Relaxed structures: Ti6ZnSn

One point defect at a time was put into Ti6ZnSn: Ti vacancy (site 1 of 2); Ti vacancy (site 2 of 2). The perfect cell has 24 atoms. Its lattice was held, and the atoms relaxed.

A neutral Ti vacancy (site 2 of 2) in Ti6ZnSn (P-6m2), 24-atom cell, relaxed in PBEsol (Quantum ESPRESSO):
23
Lattice="5.7211 0 4.6743 -2.8606 4.9546 4.6743 -2.8606 -4.9546 4.6743" pbc="T T T"
Zn -0.064 -0.038 2.337
Ti -1.37 2.423 2.337
Sn 2.849 -1.632 4.642
Ti -1.46 -4.162 4.711
Ti -0.014 -1.658 4.678
Sn -2.861 -1.649 4.674
Ti -1.401 0.828 4.693
Ti 1.416 0.823 4.659
Ti -2.861 3.271 4.674
Ti -1.38 -2.474 7.015
Ti 1.38 -2.474 7.007
Zn 0 0.044 7.011
Ti 2.845 0.018 6.971
Ti -1.467 2.562 7.01
Ti 1.467 2.562 7.013
Ti -2.845 0.018 7.052
Ti 1.46 -4.162 9.312
Ti 0.014 -1.658 9.345
Ti 1.401 0.828 9.33
Sn -2.849 -1.632 9.381
Ti -1.416 0.823 9.364
Zn 0.064 -0.038 11.686
Ti 1.37 2.423 11.686
